Relaxed structures: MgZnGa4O8

In MgZnGa4O8, one Ga atom in 8 (4-fold site) was replaced by Si or Cd. All runs used one cell of 28 atoms, in which the atoms and the lattice relaxed.

MgZnGa4O8 (C2/m), relaxed in r2SCAN:
{"group": "C2/m", "cell": {"a": 10.119, "b": 5.92, "c": 5.809, "beta": 125.03}, "sites": [["Ga", "4f", 0.25, 0.25, 0.5], ["Ga", "4i", 0.1153, 0, 0.8645], ["Mg", "2b", 0, 0.5, 0], ["O", "4i", 0.2477, 0, 0.263], ["O", "4i", 0.2493, 0.5, 0.2628], ["O", "8j", 0.0136, 0.2567, 0.2613], ["Zn", "2d", 0, 0.5, 0.5]]}

MgZnGa4O8 (C2/m), relaxed in PBEsol:
{"group": "C2/m", "cell": {"a": 10.132, "b": 5.935, "c": 5.814, "beta": 124.98}, "sites": [["Ga", "4f", 0.25, 0.25, 0.5], ["Ga", "4i", 0.1147, 0, 0.8637], ["Mg", "2b", 0, 0.5, 0], ["O", "4i", 0.248, 0, 0.263], ["O", "4i", 0.2491, 0.5, 0.2625], ["O", "8j", 0.0135, 0.2572, 0.2615], ["Zn", "2d", 0, 0.5, 0.5]]}

MgZnGa4O8 (C2/m), relaxed in r2SCAN+D4:
{"group": "C2/m", "cell": {"a": 10.092, "b": 5.904, "c": 5.792, "beta": 125.02}, "sites": [["Ga", "4e", 0.25, 0.25, 0], ["Ga", "4i", 0.1154, 0, 0.3662], ["Mg", "2b", 0, 0.5, 0], ["O", "4i", 0.2478, 0, 0.2326], ["O", "4i", 0.2491, 0.5, 0.2358], ["O", "8j", 0.0135, 0.2567, 0.7659], ["Zn", "2d", 0, 0.5, 0.5]]}

Si substituting for Ga (4-fold site) in MgZnGa4O8 (C2/m), 1 in 8, relaxed in r2SCAN:
28
Lattice="1.698 -2.9539 4.7861 1.698 2.9539 4.7861 -8.4253 -2.9539 4.7854" pbc="T T T"
O -2.601 -1.523 3.522
O 0.054 0 3.504
Ga -1.744 0 4.155
Mg -3.332 -2.954 4.787
Mg 1.666 0 4.784
Si 0.041 -2.954 5.409
O -1.539 -2.954 5.943
O 0.829 -1.581 5.947
O 0.829 1.581 5.947
O -4.072 -1.524 6.029
O -6.809 -2.954 6.064
O -1.718 0 6.058
Ga -7.556 -4.406 7.195
Zn -5.022 -2.954 7.181
Ga -7.556 -1.502 7.195
Ga -2.513 -1.454 7.194
Zn 0.012 0 7.189
Ga -2.513 1.454 7.194
O -5.979 -4.385 8.341
O -3.241 -2.954 8.261
O -5.979 -1.523 8.341
O -0.903 -1.431 8.308
O -3.286 0 8.323
O 1.735 0 8.496
Ga -5.081 0 8.94
Ga -3.3 -2.954 10.201
O -2.374 -1.43 10.815
O -5.219 -2.954 10.898

Si substituting for Ga (4-fold site) in MgZnGa4O8 (C2/m), 1 in 8, relaxed in PBEsol:
28
Lattice="1.7024 -2.9609 4.7942 1.7024 2.9609 4.7942 -8.4286 -2.9609 4.7869" pbc="T T T"
O -2.599 -1.53 3.525
O 0.057 0 3.511
Ga -1.745 0 4.158
Mg -3.331 -2.961 4.794
Mg 1.669 0 4.793
Si 0.046 -2.961 5.418
O -1.542 -2.961 5.954
O 0.837 -1.58 5.957
O -4.076 -1.53 6.037
O 0.837 1.58 5.957
O -6.806 -2.961 6.068
O -1.712 0 6.067
Ga -7.558 -4.418 7.199
Zn -5.023 -2.961 7.189
Ga -7.558 -1.504 7.199
Ga -2.512 -1.458 7.204
Zn 0.018 0 7.199
Ga -2.512 1.458 7.204
O -5.976 -4.392 8.348
O -3.246 -2.961 8.275
O -5.976 -1.53 8.348
O -0.897 -1.431 8.32
O -3.283 0 8.337
O 1.743 0 8.501
Ga -5.083 0 8.947
Ga -3.295 -2.961 10.218
O -2.374 -1.431 10.831
O -5.204 -2.961 10.902

Si substituting for Ga (4-fold site) in MgZnGa4O8 (C2/m), 1 in 8, relaxed in r2SCAN+D4:
28
Lattice="1.6935 -2.9459 4.7735 1.6935 2.9459 4.7735 -8.4031 -2.9459 4.7729" pbc="T T T"
O -2.593 -1.519 3.515
O 0.054 0 3.497
Ga -1.738 0 4.148
Mg -3.324 -2.946 4.775
Mg 1.662 0 4.77
Si 0.04 -2.946 5.394
O -1.537 -2.946 5.928
O 0.828 -1.574 5.93
O 0.828 1.574 5.93
O -6.791 -2.946 6.048
O -4.062 -1.519 6.012
O -1.713 0 6.043
Ga -7.537 -4.395 7.175
Zn -5.009 -2.946 7.161
Ga -7.537 -1.497 7.175
Ga -2.506 -1.451 7.175
Zn 0.013 0 7.17
Ga -2.506 1.451 7.175
O -3.234 -2.946 8.24
O -5.963 -4.373 8.319
O -5.963 -1.519 8.319
O -0.899 -1.427 8.288
O -3.276 0 8.303
O 1.73 0 8.47
Ga -5.066 0 8.917
Ga -3.295 -2.946 10.173
O -2.369 -1.426 10.785
O -5.203 -2.946 10.865

Cd substituting for Ga (4-fold site) in MgZnGa4O8 (C2/m), 1 in 8, spin-polarized, relaxed in r2SCAN:
28
Lattice="1.7531 -2.9694 4.824 1.7531 2.9694 4.824 -8.5583 -2.9694 4.7735" pbc="T T T"
O -2.633 -1.537 3.506
O 0.101 0 3.552
Ga -1.714 0 4.139
Cd 0.005 -2.969 5.512
O -6.912 -2.969 6.046
O -1.993 -2.969 6.148
O -4.194 -1.514 6.052
O 1.1 -1.295 6.149
O -1.746 0 6.06
O 1.1 1.295 6.149
Zn -5.098 -2.969 7.191
Ga -7.63 -1.459 7.189
Ga -2.579 -1.485 7.202
Zn 0.087 0 7.242
O 1.897 0 8.237
O -6.034 -4.415 8.346
O -6.034 -1.524 8.346
O -0.88 -1.433 8.33
O -3.332 0 8.337
O -3.332 -2.969 8.374
Ga -5.152 0 8.958
Mg -6.739 -2.969 9.588
Mg -1.705 0 9.618
Ga -3.311 -2.969 10.26
O -5.068 -2.969 10.852
O -2.441 -1.455 10.876
Ga -5.877 -1.511 12.013
Ga -0.826 -1.485 12.026

Cd substituting for Ga (4-fold site) in MgZnGa4O8 (C2/m), 1 in 8, spin-polarized, relaxed in PBEsol:
28
Lattice="1.7496 -2.9791 4.8273 1.7496 2.9791 4.8273 -8.558 -2.9791 4.7829" pbc="T T T"
O -2.636 -1.544 3.522
O 0.102 0 3.552
Ga -1.715 0 4.141
Mg -3.455 -2.979 4.804
Cd 0.008 -2.979 5.515
O -6.9 -2.979 6.052
O -4.193 -1.523 6.065
O 1.089 -1.307 6.148
O -1.74 0 6.075
O 1.089 1.307 6.148
O -1.985 -2.979 6.159
Ga -2.576 -4.467 7.218
Zn -5.1 -2.979 7.202
Ga -7.638 -1.468 7.188
Ga -2.576 -1.491 7.218
Zn 0.078 0 7.241
O 1.878 0 8.24
O -0.886 -1.435 8.349
O -6.038 -4.426 8.351
O -3.338 -2.979 8.386
O -6.038 -1.532 8.351
O -3.334 0 8.35
Ga -5.159 0 8.963
Mg -6.752 -2.979 9.6
Ga -3.313 -2.979 10.28
O -5.077 -2.979 10.862
O -2.444 -1.456 10.892
Ga -5.889 -1.512 12.016

Cd substituting for Ga (4-fold site) in MgZnGa4O8 (C2/m), 1 in 8, spin-polarized, relaxed in r2SCAN+D4:
28
Lattice="1.751 -2.9611 4.8105 1.751 2.9611 4.8105 -8.5349 -2.9611 4.7554" pbc="T T T"
O -2.625 -1.533 3.494
O 0.104 0 3.544
Ga -1.707 0 4.125
Cd 0.008 -2.961 5.498
O -6.892 -2.961 6.026
O -4.182 -1.51 6.03
O -1.739 0 6.04
O -1.986 -2.961 6.124
O 1.1 -1.291 6.132
O 1.1 1.291 6.132
Zn -5.082 -2.961 7.167
Ga -7.608 -1.454 7.166
Ga -2.57 -1.48 7.178
Zn 0.092 0 7.222
O 1.896 0 8.217
O -6.014 -4.402 8.32
O -3.321 -2.961 8.346
O -6.014 -1.52 8.32
O -0.874 -1.428 8.304
O -3.319 0 8.312
Ga -5.134 0 8.931
Mg -6.718 -2.961 9.558
Mg -1.697 0 9.587
Ga -3.299 -2.961 10.227
O -5.051 -2.961 10.816
O -2.431 -1.451 10.84
Ga -5.857 -1.507 11.977
Ga -0.819 -1.481 11.988
